Relaxed structures: GaSe

The amount of As in a sheet of GaSe was varied, by putting it in place of one Se atom in cells of 36, 16 and 8 atoms. In each cell the atoms and the in-plane lattice relaxed.

As substituting for Se in a sheet of GaSe, 5.56% As, spin-polarized, relaxed in PBE (GPAW):
36
Lattice="11.5126 0 0 -5.7563 9.9702 0 0 0 17.8169" pbc="T T F"
Se 5.786 1.106 6.509
Se 9.565 1.106 6.509
Se 7.675 4.431 6.501
Se -0.013 4.457 6.509
Se 3.851 4.457 6.509
Se -1.903 7.73 6.509
Se 5.74 7.73 6.509
Se 1.919 7.755 6.508
As 1.919 1.108 6.585
Ga 0 0 7.617
Ga 3.837 0 7.617
Ga 1.919 3.323 7.617
Ga -1.919 3.324 7.669
Ga 5.757 3.324 7.669
Ga -3.838 6.646 7.669
Ga 0.006 6.65 7.688
Ga 3.831 6.65 7.688
Ga 1.919 9.963 7.688
Ga 1.919 3.348 10.127
Ga 5.761 3.326 10.145
Ga 9.589 3.326 10.145
Ga 7.675 6.641 10.145
Ga -1.897 9.958 10.127
Ga 5.735 9.958 10.127
Ga 0.009 6.652 10.159
Ga 3.828 6.652 10.159
Ga 1.919 9.959 10.159
Se 1.919 1.108 11.249
Se 5.758 1.111 11.319
Se 9.592 1.111 11.319
Se -0.004 4.431 11.319
Se 3.841 4.431 11.319
Se 7.675 4.431 11.328
Se -1.921 7.752 11.319
Se 5.758 7.752 11.319
Se 1.919 7.755 11.352

As substituting for Se in a sheet of GaSe, 12.5% As, spin-polarized, relaxed in PBE (GPAW):
16
Lattice="7.7288 0 0 -3.8644 6.6933 0 0 0 17.8169" pbc="T T F"
Se 5.797 1.11 6.544
Se 0.005 4.465 6.544
Se 3.859 4.465 6.544
As 1.932 1.116 6.58
Ga 0.027 0.016 7.634
Ga 3.837 0.016 7.634
Ga 1.932 3.315 7.634
Ga -1.932 3.347 7.666
Ga -1.932 3.347 10.142
Ga 1.932 3.354 10.139
Ga 0.006 6.69 10.139
Ga 3.858 6.69 10.139
Se 1.932 1.116 11.282
Se 5.797 1.119 11.306
Se -0.003 4.46 11.306
Se 3.867 4.46 11.306

As substituting for Se in a sheet of GaSe, 25% As, relaxed in PBE (GPAW):
8
Lattice="5.8396 3.3715 0 -1.9601 3.3949 0 0 0 17.8169" pbc="T T F"
As 2.001 1.155 6.643
Se 3.921 4.527 6.609
Ga 0.071 0.041 7.633
Ga 1.944 3.385 7.582
Ga 5.796 3.346 10.122
Ga 1.895 3.357 10.136
Se 1.91 1.103 11.27
Se 3.848 4.485 11.271
